Relaxed structures: HfS2

One point defect at a time was put into a sheet of HfS2: S vacancy; Hf vacancy. The perfect cell has 36 atoms. Its lattice was held, and the atoms relaxed.

A neutral Hf vacancy in a sheet of HfS2, 36-atom cell, spin-polarized, relaxed in PBE (VASP):
35
Lattice="0 12.6203 0 -10.9295 -6.3102 0 0 0 15.9081" pbc="T T F"
S -7.277 -2.098 6.5
S -3.658 -2.112 6.496
S -9.108 1.041 6.5
S -5.474 1.057 6.5
S -7.272 4.198 6.496
S -3.652 4.212 6.5
S 0 4.224 6.496
S -5.455 7.367 6.5
S -1.822 7.351 6.5
S -9.103 -5.256 6.585
S -1.826 1.054 6.585
S 0 10.511 6.585
Hf -9.12 -3.177 7.954
Hf -5.465 -3.155 7.954
Hf -7.286 0 7.954
Hf -3.618 0 7.954
Hf -1.809 3.134 7.954
Hf -9.12 3.177 7.954
Hf -5.465 3.155 7.954
Hf -7.311 6.31 7.954
Hf -3.643 6.31 7.954
Hf 0 6.31 7.954
Hf -1.809 9.487 7.954
S -1.826 -1.054 9.323
S 0 2.109 9.323
S -9.103 5.256 9.323
S -7.272 -4.198 9.412
S -5.474 -1.057 9.408
S -9.108 -1.041 9.408
S -7.277 2.098 9.408
S -3.658 2.112 9.412
S -5.455 5.253 9.408
S -1.822 5.269 9.408
S -3.652 8.408 9.408
S 0 8.396 9.412
